Relaxed structures: CuInTe2

In CuInTe2, one In atom in 8 was replaced by Li or W. All runs used one cell of 32 atoms, in which the atoms and the lattice relaxed.

CuInTe2 (I-42d), relaxed in SG4 (VASP):
{"group": "I-42d", "cell": {"a": 6.184, "c": 12.352}, "sites": [["Cu", "4a", 0, 0, 0], ["In", "4b", 0, 0, 0.5], ["Te", "8d", 0.2132, 0.75, 0.125]]}

Li substituting for In in CuInTe2 (I-42d), 1 in 8, relaxed in r2SCAN (our DFT code):
{"group": "I-4", "cell": {"a": 8.762, "c": 24.932}, "sites": [["Cu", "4e", 0, 0, 0.2487], ["Cu", "4f", 0, 0.5, 0.5024], ["Cu", "8g", 0.2465, 0.2532, 0.8757], ["In", "2b", 0, 0, 0.5], ["In", "2c", 0, 0.5, 0.25], ["In", "2d", 0, 0.5, 0.75], ["In", "8g", 0.2402, 0.7473, 0.8778], ["Li", "2a", 0, 0, 0], ["Te", "8g", 0.0159, 0.2681, 0.4374], ["Te", "8g", 0.0162, 0.769, 0.6879], ["Te", "8g", 0.0165, 0.7664, 0.1863], ["Te", "8g", 0.0209, 0.2593, 0.94]]}

Li substituting for In in CuInTe2 (I-42d), 1 in 8, relaxed in PBEsol (our DFT code):
{"group": "I-4", "cell": {"a": 8.685, "c": 24.697}, "sites": [["Cu", "4e", 0, 0, 0.2488], ["Cu", "4f", 0, 0.5, 0.5022], ["Cu", "8g", 0.2466, 0.2532, 0.8758], ["In", "2b", 0, 0, 0.5], ["In", "2c", 0, 0.5, 0.25], ["In", "2d", 0, 0.5, 0.75], ["In", "8g", 0.2399, 0.7475, 0.878], ["Li", "2a", 0, 0, 0], ["Te", "8g", 0.0177, 0.2701, 0.4375], ["Te", "8g", 0.0177, 0.7705, 0.6876], ["Te", "8g", 0.0183, 0.7682, 0.1862], ["Te", "8g", 0.0226, 0.259, 0.9408]]}

Li substituting for In in CuInTe2 (I-42d), 1 in 8, relaxed in SG4 (VASP):
{"group": "I-4", "cell": {"a": 8.673, "c": 24.683}, "sites": [["Cu", "4e", 0, 0, 0.2486], ["Cu", "4f", 0, 0.5, 0.5022], ["Cu", "8g", 0.2464, 0.7467, 0.6243], ["In", "2b", 0, 0, 0.5], ["In", "2c", 0, 0.5, 0.25], ["In", "2d", 0, 0.5, 0.75], ["In", "8g", 0.2393, 0.7472, 0.8782], ["Li", "2a", 0, 0, 0], ["Te", "8g", 0.0173, 0.7707, 0.6877], ["Te", "8g", 0.0175, 0.2702, 0.4375], ["Te", "8g", 0.0181, 0.768, 0.186], ["Te", "8g", 0.0233, 0.2586, 0.941]]}

Li substituting for In in CuInTe2 (I-42d), 1 in 8, relaxed in r2SCAN+rVV10 (our DFT code):
{"group": "I-4", "cell": {"a": 8.711, "c": 24.78}, "sites": [["Cu", "4e", 0, 0, 0.2487], ["Cu", "4f", 0, 0.5, 0.5023], ["Cu", "8g", 0.2466, 0.2533, 0.8757], ["In", "2b", 0, 0, 0.5], ["In", "2c", 0, 0.5, 0.25], ["In", "2d", 0, 0.5, 0.75], ["In", "8g", 0.2397, 0.7474, 0.878], ["Li", "2a", 0, 0, 0], ["Te", "8g", 0.0162, 0.2686, 0.4374], ["Te", "8g", 0.0163, 0.7692, 0.6877], ["Te", "8g", 0.0168, 0.7668, 0.1862], ["Te", "8g", 0.0216, 0.2585, 0.9405]]}

Li substituting for In in CuInTe2 (I-42d), 1 in 8, relaxed in HSE06 (our DFT code):
{"group": "I-4", "cell": {"a": 8.783, "c": 24.994}, "sites": [["Cu", "4e", 0, 0, 0.2484], ["Cu", "4f", 0, 0.5, 0.5024], ["Cu", "8g", 0.2466, 0.7468, 0.6247], ["In", "2b", 0, 0, 0.5], ["In", "2c", 0, 0.5, 0.25], ["In", "2d", 0, 0.5, 0.75], ["In", "8g", 0.2411, 0.7468, 0.8775], ["Li", "2a", 0, 0, 0], ["Te", "8g", 0.0132, 0.2656, 0.4375], ["Te", "8g", 0.0137, 0.7667, 0.6882], ["Te", "8g", 0.0138, 0.7637, 0.1862], ["Te", "8g", 0.0187, 0.2582, 0.9392]]}

W substituting for In in CuInTe2 (I-42d), 1 in 8, spin-polarized, relaxed in r2SCAN (our DFT code):
{"group": "I-4", "cell": {"a": 8.79, "c": 24.831}, "sites": [["Cu", "4e", 0, 0, 0.2516], ["Cu", "4f", 0, 0.5, 0.0004], ["Cu", "8g", 0.2455, 0.7535, 0.124], ["In", "2b", 0, 0, 0.5], ["In", "2c", 0, 0.5, 0.25], ["In", "2d", 0, 0.5, 0.75], ["In", "8g", 0.2456, 0.7484, 0.876], ["Te", "8g", 0.0154, 0.7684, 0.188], ["Te", "8g", 0.0168, 0.2667, 0.4374], ["Te", "8g", 0.0182, 0.2522, 0.9427], ["Te", "8g", 0.0209, 0.7645, 0.6862], ["W", "2a", 0, 0, 0]]}

W substituting for In in CuInTe2 (I-42d), 1 in 8, spin-polarized, relaxed in PBEsol (our DFT code):
{"group": "I-4", "cell": {"a": 8.718, "c": 24.6}, "sites": [["Cu", "4e", 0, 0, 0.2518], ["Cu", "4f", 0, 0.5, 0], ["Cu", "8g", 0.2447, 0.7528, 0.1239], ["In", "2b", 0, 0, 0.5], ["In", "2c", 0, 0.5, 0.25], ["In", "2d", 0, 0.5, 0.75], ["In", "8g", 0.2444, 0.7478, 0.876], ["Te", "8g", 0.0169, 0.7704, 0.188], ["Te", "8g", 0.0177, 0.2687, 0.4375], ["Te", "8g", 0.0214, 0.2521, 0.9433], ["Te", "8g", 0.0237, 0.7661, 0.6862], ["W", "2a", 0, 0, 0]]}

W substituting for In in CuInTe2 (I-42d), 1 in 8, spin-polarized, relaxed in r2SCAN+rVV10 (our DFT code):
{"group": "I-4", "cell": {"a": 8.741, "c": 24.681}, "sites": [["Cu", "4e", 0, 0, 0.2516], ["Cu", "4f", 0, 0.5, 0.0001], ["Cu", "8g", 0.2452, 0.7536, 0.1239], ["In", "2b", 0, 0, 0.5], ["In", "2c", 0, 0.5, 0.25], ["In", "2d", 0, 0.5, 0.75], ["In", "8g", 0.2455, 0.7477, 0.876], ["Te", "8g", 0.0153, 0.7688, 0.1879], ["Te", "8g", 0.0169, 0.2672, 0.4374], ["Te", "8g", 0.0188, 0.2529, 0.9426], ["Te", "8g", 0.0218, 0.765, 0.6863], ["W", "2a", 0, 0, 0]]}

W substituting for In in CuInTe2 (I-42d), 1 in 8, spin-polarized, relaxed in HSE06 (our DFT code):
{"group": "I-4", "cell": {"a": 8.813, "c": 24.942}, "sites": [["Cu", "4e", 0, 0, 0.2516], ["Cu", "4f", 0, 0.5, 0.0006], ["Cu", "8g", 0.2465, 0.7532, 0.1242], ["In", "2b", 0, 0, 0.5], ["In", "2c", 0, 0.5, 0.25], ["In", "2d", 0, 0.5, 0.75], ["In", "8g", 0.2471, 0.7494, 0.876], ["Te", "8g", 0.0129, 0.7655, 0.1879], ["Te", "8g", 0.0145, 0.2503, 0.9421], ["Te", "8g", 0.0147, 0.2639, 0.4374], ["Te", "8g", 0.0167, 0.7619, 0.6862], ["W", "2a", 0, 0, 0]]}
